Relaxed structures: AmOBr

In AmOBr, every Am atom was replaced by Sb or Er. Each began in the structure of AmOBr, and the atoms and the lattice relaxed within its symmetry.

AmOBr (P4/nmm), spin-polarized, relaxed in rev-vdW-DF2 (VASP):
{"group": "P4/nmm", "origin": 2, "cell": {"a": 3.94, "c": 7.824}, "sites": [["Am", "2c", 0.25, 0.25, 0.8464], ["Br", "2c", 0.25, 0.25, 0.3513], ["O", "2a", 0.25, 0.75, 0]]}

SbOBr (P4/nmm), relaxed in rev-vdW-DF2 (VASP):
{"group": "P4/nmm", "origin": 2, "cell": {"a": 3.825, "c": 8.214}, "sites": [["Br", "2c", 0.25, 0.25, 0.3383], ["O", "2a", 0.25, 0.75, 0], ["Sb", "2c", 0.25, 0.25, 0.8513]]}

SbOBr (P4/nmm), held on the lattice of AmOBr, relaxed in rev-vdW-DF2 (VASP):
{"group": "P4/nmm", "origin": 2, "cell": {"a": 3.942, "c": 7.811}, "sites": [["Br", "2c", 0.25, 0.25, 0.3414], ["O", "2a", 0.25, 0.75, 0], ["Sb", "2c", 0.25, 0.25, 0.8492]]}
